Relaxed structures: Ba2Pt6SnGe

One point defect at a time was put into Ba2Pt6SnGe: Pt vacancy (site 1 of 2); Ge interstitial; H interstitial. The perfect cell has 30 atoms. Its lattice was held, and the atoms relaxed.

A neutral Pt vacancy (site 1 of 2) in Ba2Pt6SnGe (C2/m), 30-atom cell, relaxed in r2SCAN:
29
Lattice="-5.546 0 6.4877 6.9207 0 6.5101 6.2334 8.5027 0.0112" pbc="T T T"
Ba 1.991 2.763 1.377
Pt 5.041 4.247 1.915
Pt 5.043 7.134 1.905
Ge 3.47 5.669 3.236
Ge 3.558 0 3.393
Pt -0.343 2.813 4.004
Pt 5.89 5.69 4.015
Pt 1.883 1.359 4.546
Pt 1.874 4.261 4.575
Pt 1.914 7.067 4.622
Pt 8.116 7.144 4.557
Ba -1.342 0 5.182
Ba 4.842 2.853 5.258
Sn 6.887 0 6.491
Sn 0.689 2.831 6.478
Sn 6.922 5.672 6.489
Ba 2.76 0 7.742
Ba 2.679 5.739 7.876
Pt -0.54 1.403 8.38
Pt 5.73 1.368 8.404
Pt 5.729 4.255 8.414
Pt 5.694 7.1 8.391
Pt 1.742 2.791 8.944
Pt 7.975 5.712 8.955
Ge 4.158 2.834 9.735
Pt 0.365 0 10.531
Pt 2.601 1.436 11.121
Pt 2.561 4.242 11.073
Ba 5.529 5.65 11.757

A neutral Pt vacancy (site 1 of 2) in Ba2Pt6SnGe (C2/m), 30-atom cell, relaxed in PBEsol:
29
Lattice="-5.5642 0 6.4988 6.8451 0 6.4372 6.2047 8.3852 -0.0308" pbc="T T T"
Ba 1.956 2.741 1.37
Pt 4.986 7.029 1.845
Pt 4.98 4.189 1.855
Ge 3.428 5.594 3.205
Ge 3.519 0 3.357
Pt 5.866 5.609 3.927
Pt -0.338 2.776 3.958
Pt 1.867 1.349 4.531
Pt 8.071 7.036 4.5
Pt 1.858 4.196 4.563
Pt 1.9 6.973 4.621
Ba -1.35 0 5.152
Ba 4.807 2.814 5.177
Sn 6.802 0 6.421
Sn 6.845 5.599 6.421
Sn 0.64 2.787 6.452
Ba 2.683 0 7.709
Ba 2.596 5.644 7.838
Pt -0.629 1.388 8.332
Pt 5.626 1.356 8.313
Pt 5.621 4.196 8.323
Pt 5.575 6.997 8.301
Pt 1.631 2.742 8.943
Pt 7.835 5.643 8.912
Ge 4.068 2.791 9.673
Pt 0.337 0 10.435
Pt 2.499 4.19 11.031
Pt 2.54 1.412 11.089
Ba 5.448 5.571 11.645

A neutral Ge interstitial in Ba2Pt6SnGe (C2/m), 30-atom cell, relaxed in r2SCAN (doubtful: a reported test of magnetic order or of stability may not show what is said of it):
31
Lattice="-5.546 0 6.4877 6.9207 0 6.5101 6.2334 8.5027 0.0112" pbc="T T T"
Ba 1.946 2.681 1.171
Pt 4.859 4.331 1.886
Pt 4.859 7.097 1.886
Pt 7.129 8.502 2.444
Ge 3.337 0.109 3.265
Ge 3.575 5.714 3.807
Pt -0.511 2.923 4.02
Pt 5.926 5.714 4.02
Pt 1.758 1.52 4.556
Pt 1.754 4.291 4.574
Pt 1.754 7.138 4.574
Pt 8.036 7.212 4.601
Ba -1.393 0.06 5.204
Ba 4.841 2.866 5.215
Sn 6.71 0.006 6.499
Sn 0.477 2.92 6.488
Sn 7.024 5.714 6.531
Ba 2.633 0.245 7.67
Ba 2.625 5.714 7.761
Pt 9.389 5.714 8.083
Pt 5.627 4.287 8.339
Pt 5.627 7.141 8.339
Pt -0.626 1.427 8.372
Pt 5.607 1.499 8.383
Pt 1.583 2.927 8.932
Ge 7.392 5.714 9.418
Ge 4.024 2.817 9.764
Pt 0.176 0.003 10.519
Pt 2.446 1.406 11.055
Pt 2.49 4.217 11.089
Ba 5.278 5.714 11.805

A neutral Ge interstitial in Ba2Pt6SnGe (C2/m), 30-atom cell, relaxed in PBEsol (doubtful: a reported test of magnetic order or of stability may not show what is said of it):
31
Lattice="-5.5642 0 6.4988 6.8451 0 6.4372 6.2047 8.3852 -0.0308" pbc="T T T"
Ba 1.891 2.625 1.205
Pt 4.774 4.258 1.821
Pt 4.774 7.013 1.821
Pt 7.038 8.343 2.452
Ge 3.31 0.092 3.24
Ge 3.541 5.635 3.692
Pt 5.908 5.635 3.895
Pt -0.482 2.882 3.966
Pt 1.742 1.477 4.557
Pt 1.757 4.23 4.561
Pt 1.757 7.041 4.561
Pt 8.023 7.08 4.573
Ba 4.792 2.821 5.143
Ba -1.412 0.064 5.174
Sn 6.653 0.01 6.43
Sn 6.859 5.635 6.445
Sn 0.448 2.875 6.46
Ba 2.532 0.261 7.673
Ba 2.555 5.635 7.72
Pt 9.243 5.635 7.893
Pt -0.704 1.427 8.341
Pt 5.5 1.458 8.31
Pt 5.505 4.227 8.255
Pt 5.505 7.044 8.255
Pt 1.474 2.928 8.951
Ge 7.303 5.635 9.334
Ge 3.95 2.794 9.708
Pt 0.159 0.004 10.434
Pt 2.382 1.408 11.025
Pt 2.459 4.191 11.072
Ba 5.239 5.635 11.712

A neutral H interstitial in Ba2Pt6SnGe (C2/m), 30-atom cell, relaxed in r2SCAN:
31
Lattice="-5.546 0 6.4877 6.9207 0 6.5101 6.2334 8.5027 0.0112" pbc="T T T"
Ba 2.022 2.862 1.292
Pt 4.984 4.274 1.921
Pt 5.01 7.096 1.913
Pt 1.026 0.029 2.491
Ge 3.455 0.043 3.343
Ge 3.431 5.688 3.266
Pt -0.393 2.881 4.031
Pt 5.862 5.678 4.049
Pt 1.863 1.455 4.614
Pt 1.857 4.287 4.597
Pt 1.897 7.096 4.64
Pt 8.105 7.114 4.627
Ba -1.369 0.055 5.072
Ba 4.852 2.851 5.237
Sn 6.91 0.025 6.524
Sn 0.629 2.853 6.499
Sn 6.925 5.682 6.521
H 4.465 7.292 7.24
Ba 2.731 0.037 7.755
Ba 2.62 5.644 7.804
Pt 5.626 7.16 8.321
Pt -0.553 1.451 8.428
Pt 5.701 1.462 8.398
Pt 5.699 4.264 8.401
Pt 1.692 2.846 8.971
Pt 7.883 5.774 9.027
Ge 4.102 2.86 9.731
Pt 6.578 8.443 10.511
Pt 2.541 1.44 11.102
Pt 2.555 4.252 11.111
Ba 5.51 5.686 11.761

A neutral H interstitial in Ba2Pt6SnGe (C2/m), 30-atom cell, relaxed in PBEsol:
31
Lattice="-5.5642 0 6.4988 6.8451 0 6.4372 6.2047 8.3852 -0.0308" pbc="T T T"
Ba 1.986 2.82 1.3
Pt 4.949 7 1.85
Pt 4.924 4.21 1.855
Pt 0.969 0.026 2.512
Ge 3.396 5.609 3.225
Ge 3.426 0.036 3.309
Pt 5.85 5.596 3.949
Pt -0.375 2.84 3.971
Pt 1.854 1.434 4.603
Pt 1.848 4.224 4.582
Pt 1.902 7 4.637
Pt 8.065 7.011 4.574
Ba -1.364 0.048 5.039
Ba 4.821 2.807 5.158
Sn 6.835 0.021 6.448
Sn 6.852 5.605 6.45
Sn 0.584 2.808 6.466
H 4.3 7.271 7.188
Ba 2.651 0.037 7.726
Ba 2.537 5.558 7.778
Pt 5.509 7.05 8.22
Pt 5.595 1.437 8.304
Pt 5.587 4.218 8.314
Pt -0.628 1.425 8.377
Pt 1.586 2.806 8.967
Pt 7.741 5.71 8.987
Ge 4.022 2.82 9.665
Pt 6.521 8.308 10.381
Pt 2.484 1.411 11.056
Pt 2.497 4.192 11.072
Ba 5.425 5.601 11.663
